Computed properties of Zr2PdZn (P4/mmm)

The starting structure is that of CuZr (Pm-3m), with Cu replaced by equal parts of Pd and Zn in one ordered arrangement.

PBEsol: plane-wave DFT (Quantum ESPRESSO), gave the structure
PET-OMat-S: machine-learned potential, relaxed for itself

Computing times, on virtual CPUs of a shared server
Method | k-points | One run
PBEsol (Quantum ESPRESSO) | 11×11×6 | 87 s on 2 CPUs
PET-OMat-S | n/a | under 1 s on 1 CPU
One run is the wall time to compute the 4-atom cell from scratch, at fixed geometry with those k-points, plus any analysis of its bands, orbitals and charges, which differs between methods.

The density of states is a broadened average over interpolated bands, and can be 20% or more from the value at the Fermi level itself. The Fermi velocity is from interpolated bands, which at times puts it 10 to 20% too low.

The crystal is tetragonal (P4/mmm). Its primitive cell in POSCAR format:
Zr2PdZn
1.0
3.3617 0 0
0 3.3617 0
0 0 6.3412
Zn Zr Pd
1 2 1
Direct
0 0 0.5
0.5 0.5 0.251
0.5 0.5 0.749
0 0 0

Property | PBEsol | PET-OMat-S
Formation energy (eV/atom) | −0.452 | −0.434
Volume per atom (Å³) | 17.92 | 18.71
Bulk modulus (GPa) | n/a | 115
Density of states at E_F (states/eV per atom) | 0.82 | n/a
Highest phonon at Γ (cm⁻¹) | 206 | 186
Mean Fermi velocity (10⁵ m/s) | 3.5 | n/a

It has no band gap in PBEsol, and the states at the Fermi level are mainly Zr d.

At 0 K, PBEsol finds no imaginary vibration at the zone centre, though PET-OMat-S finds a vibration that is very soft or unstable.